Relaxed structures: TlHfS2F

Films of TlHfS2F were cut with (010) or (100) faces. Each has the bulk's composition, and bare surfaces. Indices refer to the conventional cell of the ordered crystal (P21/m). The in-plane lattice was held at the bulk's, and all atoms relaxed.

The (010) surface of TlHfS2F (P21/m), 12.7 Å film, relaxed in HSE06:
35
Lattice="8.6261 0.0125 0 -2.3581 7.6537 0 0 0 23.9094" pbc="T T F"
F 6.138 1.852 5.088
Tl 2.071 2.063 6.078
S 6.719 5.145 6.407
S 1.767 4.783 6.495
Hf 6.358 2.861 6.689
Tl 4.037 5.785 8.082
S -0.452 2.337 8.171
Hf 0.062 5.057 8.153
F 0 6.993 8.247
S 4.59 2.608 8.279
F 6.393 0.5 10.086
Tl 2.11 1.519 10.073
S 1.61 4.684 10.12
S 6.767 4.97 10.092
Hf 6.34 2.447 10.178
S -0.466 2.339 11.955
S 4.624 2.597 11.955
Hf -0.074 4.979 11.955
Tl 4.162 5.819 11.955
F -0.075 6.934 11.955
Hf 6.34 2.447 13.732
F 6.393 0.5 13.823
Tl 2.11 1.519 13.837
S 1.61 4.684 13.789
S 6.767 4.97 13.818
S 4.59 2.608 15.63
S -0.452 2.337 15.739
F 0 6.993 15.662
Hf 0.062 5.057 15.756
Tl 4.037 5.785 15.827
Hf 6.358 2.861 17.221
S 1.767 4.783 17.414
S 6.719 5.145 17.502
Tl 2.071 2.063 17.832
F 6.138 1.852 18.821

The (010) surface of TlHfS2F (P21/m), 12.7 Å film, relaxed in PBEsol:
35
Lattice="8.426 -0.0035 0 -2.3168 7.516 0 0 0 23.9094" pbc="T T F"
F 5.967 1.783 5.146
Tl 2.034 1.952 6.291
S 6.54 5.06 6.475
S 1.761 4.696 6.557
Hf 6.196 2.778 6.75
S -0.428 2.275 8.24
Hf 0.066 4.978 8.201
Tl 3.983 5.652 8.185
S 4.423 2.563 8.332
F 0.009 6.916 8.29
F 6.198 0.44 10.122
Tl 2.04 1.51 10.125
S 1.614 4.583 10.146
S 6.573 4.902 10.116
Hf 6.17 2.39 10.204
S -0.44 2.28 11.955
S 4.444 2.561 11.955
Hf -0.078 4.905 11.955
Tl 4.059 5.694 11.955
F -0.032 6.86 11.955
Hf 6.17 2.39 13.706
F 6.198 0.44 13.787
Tl 2.04 1.51 13.785
S 1.614 4.583 13.763
S 6.573 4.902 13.793
S 4.423 2.563 15.577
F 0.009 6.916 15.619
S -0.428 2.275 15.67
Hf 0.066 4.978 15.708
Tl 3.983 5.652 15.724
Hf 6.196 2.778 17.159
S 1.761 4.696 17.353
S 6.54 5.06 17.434
Tl 2.034 1.952 17.619
F 5.967 1.783 18.763

The (010) surface of TlHfS2F (P21/m), 12.7 Å film, relaxed in r2SCAN:
35
Lattice="8.5988 -0.0506 0 -2.4064 7.5056 0 0 0 23.9094" pbc="T T F"
F 6.06 1.711 5.11
Tl 2.058 1.871 6.187
S 6.692 5.008 6.402
S 1.767 4.646 6.509
Hf 6.298 2.731 6.698
Hf 0.064 4.961 8.142
Tl 4.028 5.7 8.097
S -0.496 2.248 8.187
F 0.012 6.906 8.209
S 4.522 2.513 8.287
F 6.287 0.402 10.102
Tl 2.062 1.433 10.086
S 1.599 4.618 10.124
S 6.728 4.868 10.091
Hf 6.263 2.358 10.183
S -0.513 2.267 11.955
S 4.547 2.508 11.955
Hf -0.086 4.895 11.955
Tl 4.108 5.741 11.955
F -0.071 6.858 11.955
Hf 6.263 2.358 13.726
F 6.287 0.402 13.807
Tl 2.062 1.433 13.824
S 1.599 4.618 13.786
S 6.728 4.868 13.819
S 4.522 2.513 15.623
S -0.496 2.248 15.723
F 0.012 6.906 15.7
Hf 0.064 4.961 15.768
Tl 4.028 5.7 15.812
Hf 6.298 2.731 17.211
S 1.767 4.646 17.4
S 6.692 5.008 17.508
Tl 2.058 1.871 17.722
F 6.06 1.711 18.799

The (100) surface of TlHfS2F (P21/m), 15.0 Å film, relaxed in HSE06:
20
Lattice="3.6947 0 0 0 8.6265 0 0 0 26.9675" pbc="T T F"
F 2.771 6.244 6.413
Tl 2.771 2.135 7.712
Hf 2.771 6.292 8.306
S 0.924 8.118 8.325
S 0.924 4.597 8.649
S 2.771 1.615 10.65
Hf 0.924 8.524 10.915
S 2.771 6.731 10.967
Tl 0.924 4.125 11.772
F 0.924 8.597 12.867
F 2.771 3.918 14.101
Tl 2.771 8.39 15.195
S 0.924 5.785 16
Hf 2.771 3.992 16.053
S 0.924 2.274 16.318
S 2.771 7.919 18.318
S 2.771 4.397 18.642
Hf 0.924 6.224 18.662
Tl 0.924 1.754 19.255
F 0.924 6.272 20.555

The (100) surface of TlHfS2F (P21/m), 15.0 Å film, relaxed in PBEsol:
20
Lattice="3.6363 0 0 0 8.426 0 0 0 26.9675" pbc="T T F"
F 2.727 6.063 6.486
Tl 2.727 2.067 7.799
Hf 2.727 6.128 8.378
S 0.909 7.95 8.39
S 0.909 4.429 8.735
S 2.727 1.622 10.699
S 2.727 6.534 11.029
Hf 0.909 8.325 10.972
Tl 0.909 4.024 11.794
F 0.909 8.418 12.923
F 2.727 3.806 14.044
Tl 2.727 8.2 15.174
S 0.909 5.69 15.938
Hf 2.727 3.899 15.996
S 0.909 2.177 16.269
S 2.727 7.795 18.233
S 2.727 4.274 18.577
Hf 0.909 6.096 18.589
Tl 0.909 1.731 19.169
F 0.909 6.162 20.482

The (100) surface of TlHfS2F (P21/m), 15.0 Å film, relaxed in r2SCAN:
20
Lattice="3.6858 0 0 0 8.5988 0 0 0 26.9675" pbc="T T F"
F 2.764 6.176 6.51
Tl 2.764 2.136 7.782
Hf 2.764 6.251 8.401
S 0.921 8.08 8.388
S 0.921 4.559 8.744
S 2.764 1.631 10.705
Hf 0.921 8.51 10.964
S 2.764 6.721 11.068
Tl 0.921 4.108 11.876
F 0.921 0.032 12.923
F 2.764 3.844 14.044
Tl 2.764 8.367 15.091
S 0.921 5.754 15.9
Hf 2.764 3.965 16.003
S 0.921 2.245 16.262
S 2.764 7.916 18.223
S 2.764 4.395 18.579
Hf 0.921 6.224 18.566
Tl 0.921 1.74 19.186
F 0.921 6.299 20.458
